Trigonal InB2As2P from first principles

This crystal was built from InAl2Sb3 (P3m1; itself made from AlSb by substitution) by replacing Sb by As, then replacing 33.3% of the As by P in an ordered pattern, then replacing Al by B.

Method
We optimised the atoms and lattice with plane-wave PBEsol in VASP, keeping the symmetry. For comparison we relaxed it with the machine-learned potential PET-OMat-S.

Computing times, on virtual CPUs of a shared server
Method | k-points | One run
PBEsol (VASP) | 10×10×2 | 3.9 min on 1 CPU
PET-OMat-S | n/a | under 1 s on 1 CPU
One run is the wall time to compute the 12-atom cell from scratch, at fixed geometry with those k-points, plus any analysis of its bands, orbitals and charges, which differs between methods.

An atom moved by 1.5 Å as the cell relaxed, so its bonds may not be those that it was built with. The cell's proportions changed by 42% as it relaxed. A machine-learned potential finds that this structure, once disturbed, distorts and gains at least 66 meV per atom. The density of states is a broadened average over interpolated bands, and can be 20% or more from the value at the Fermi level itself. The formation energy's elemental references include orthorhombic P.

Structure
data_InB2As2P
_symmetry_space_group_name_H-M 'P3m1'
_symmetry_Int_Tables_number 156
_cell_length_a 3.202
_cell_length_b 3.202
_cell_length_c 22.431
_cell_angle_alpha 90
_cell_angle_beta 90
_cell_angle_gamma 120
loop_
_atom_site_label
_atom_site_fract_x
_atom_site_fract_y
_atom_site_fract_z
B1 0 0 0.9588
B2 0 0 0.3291
B3 0.3333 0.6667 0.8312
B4 0 0 0.7151
In1 0.3333 0.6667 0.183
In2 0.3333 0.6667 0.5526
P1 0.3333 0.6667 0.3027
As1 0 0 0.0501
As2 0.3333 0.6667 0.6786
As3 0 0 0.4223
As4 0.3333 0.6667 0.9245
P2 0 0 0.8023

Properties
Property | Method and value
Formation energy (eV/atom) | PBEsol gives 0.021, PET-OMat-S gives 0.032
Volume per atom (Å³) | PBEsol gives 16.60, PET-OMat-S gives 17.61
Density of states within 0.4 eV of E_F (states/eV per atom) | PBEsol gives 0.27

It has no band gap in PBEsol.

Stability
At 0 K, PET-OMat-S finds a vibration that is very soft or unstable. In PBEsol it is unstable against its elements.